Relaxed structures: RbLiPbCl6

One point defect at a time was put into RbLiPbCl6: Cl interstitial; Kr interstitial. The perfect cell has 27 atoms. Its lattice was held, and the atoms relaxed.

RbLiPbCl6 (P312), relaxed in r2SCAN (VASP):
{"group": "P312", "cell": {"a": 6.613, "c": 7.339}, "sites": [["Cl", "6l", 0.3695, 0.0012, 0.6993], ["Li", "1d", "1/3", "2/3", 0.5], ["Pb", "1f", "2/3", "1/3", 0.5], ["Rb", "1a", 0, 0, 0]]}

A neutral Cl interstitial in RbLiPbCl6 (P312), 27-atom cell, spin-polarized, relaxed in r2SCAN (VASP):
28
Lattice="6.6131 0 7.3389 -3.3065 5.7271 7.3389 -3.3065 -5.7271 7.3389" pbc="T T T"
Cl -1.119 -2.067 5.139
Cl 2.566 -0.128 5.201
Cl -1.208 2.125 5.206
Rb 0.112 -0.038 7.388
Rb 6.519 0.073 7.43
Cl 1.369 -2.159 9.506
Cl -2.129 -3.536 9.563
Cl 4.208 0.015 9.607
Cl -2.014 3.609 9.582
Cl -2.432 0.004 9.652
Cl 1.206 2.001 9.686
Pb -3.273 1.951 11.032
Li -3.303 -1.998 11.055
Li 3.267 -1.931 11.054
Pb 3.349 1.907 11.06
Li -0.046 3.644 11.235
Pb -0.055 -3.605 11.252
Cl -4.322 0.049 12.519
Cl 2.563 0.014 12.55
Cl 2.134 3.678 12.458
Cl -1.236 2.005 12.564
Cl 2.163 -3.385 12.734
Cl -1.418 -1.988 12.727
Rb 0.267 -0.02 14.661
Cl -3.181 -0.035 14.913
Cl -2.267 -0.207 16.765
Cl 1.201 -2.085 16.95
Cl 1.245 2.103 16.945

A neutral Cl interstitial in RbLiPbCl6 (P312), 27-atom cell, spin-polarized, relaxed in PBEsol (VASP):
28
Lattice="6.582 0 7.2805 -3.291 5.7001 7.2805 -3.291 -5.7001 7.2805" pbc="T T T"
Cl -1.118 -2.082 5.129
Cl 2.566 -0.143 5.135
Cl -1.181 2.102 5.201
Rb 0.159 -0.063 7.342
Rb 6.451 0.121 7.388
Cl -2.096 -3.455 9.436
Cl 1.42 -2.16 9.427
Cl -1.995 3.598 9.44
Cl -2.43 -0.02 9.593
Cl 4.192 0.007 9.57
Cl 1.226 2.008 9.598
Pb -3.229 1.971 10.916
Li -3.262 -2.006 10.987
Li 3.273 -1.911 11.011
Pb 3.334 1.9 11.023
Li -0.009 3.667 11.04
Pb -0.035 -3.613 11.123
Cl -1.204 2.021 12.437
Cl 2.097 3.641 12.412
Cl -4.296 0.019 12.461
Cl 2.546 -0.002 12.496
Cl -1.418 -2.026 12.63
Cl 2.134 -3.344 12.656
Rb 0.199 -0.054 14.559
Cl -3.268 -0.029 14.646
Cl -2.34 -0.166 16.591
Cl 1.221 2.073 16.842
Cl 1.208 -2.055 16.872

A neutral Kr interstitial in RbLiPbCl6 (P312), 27-atom cell, relaxed in r2SCAN (VASP):
28
Lattice="6.6131 0 7.3389 -3.3065 5.7271 7.3389 -3.3065 -5.7271 7.3389" pbc="T T T"
Cl -1.244 -1.793 4.803
Cl 2.447 0.017 5.228
Cl -1.51 2.099 5.262
Rb 6.495 0.007 7.339
Rb -0.063 0.093 7.342
Cl 0.976 -2.171 9.403
Cl 4.018 0.234 9.4
Cl 1.133 2.338 9.421
Cl -2.098 3.594 9.453
Cl -2.367 -3.75 9.855
Cl -2.248 0.036 9.907
Li 3.179 -1.856 10.736
Pb -0.118 -3.844 11.008
Pb -3.342 2.021 11.02
Pb 3.106 2.021 10.996
Li -0.118 3.879 11.008
Li -3.415 -1.856 11.281
Cl 2.012 0.036 12.11
Cl 2.13 -3.75 12.162
Cl -1.212 -2.171 12.614
Cl -4.255 0.234 12.616
Cl -1.369 2.338 12.596
Cl 1.862 3.594 12.564
Kr 3.188 -1.771 14.678
Rb -0.174 0.093 14.674
Cl -2.684 0.017 16.789
Cl 1.274 2.099 16.755
Cl 1.008 -1.793 17.214

A neutral Kr interstitial in RbLiPbCl6 (P312), 27-atom cell, relaxed in PBEsol (VASP):
28
Lattice="6.582 0 7.2805 -3.291 5.7001 7.2805 -3.291 -5.7001 7.2805" pbc="T T T"
Cl -1.253 -1.797 4.79
Cl 2.436 0.006 5.187
Cl -1.492 2.079 5.21
Rb 6.464 -0.003 7.28
Rb -0.048 0.093 7.287
Cl 0.997 -2.165 9.321
Cl 3.99 0.208 9.316
Cl 1.124 2.347 9.327
Cl -2.083 3.575 9.375
Cl -2.348 -3.704 9.74
Cl -2.22 0.027 9.834
Li 3.171 -1.843 10.662
Pb -0.118 -3.821 10.921
Pb -3.325 2.005 10.941
Pb 3.09 2.005 10.9
Li -0.118 3.865 10.921
Li -3.406 -1.843 11.179
Cl 1.985 0.027 12.008
Cl 2.113 -3.704 12.101
Cl -1.232 -2.165 12.521
Cl -4.225 0.208 12.526
Cl -1.359 2.347 12.515
Cl 1.847 3.575 12.466
Kr 3.173 -1.704 14.561
Rb -0.187 0.093 14.555
Cl 1.257 2.079 16.632
Cl -2.671 0.006 16.655
Cl 1.018 -1.797 17.051
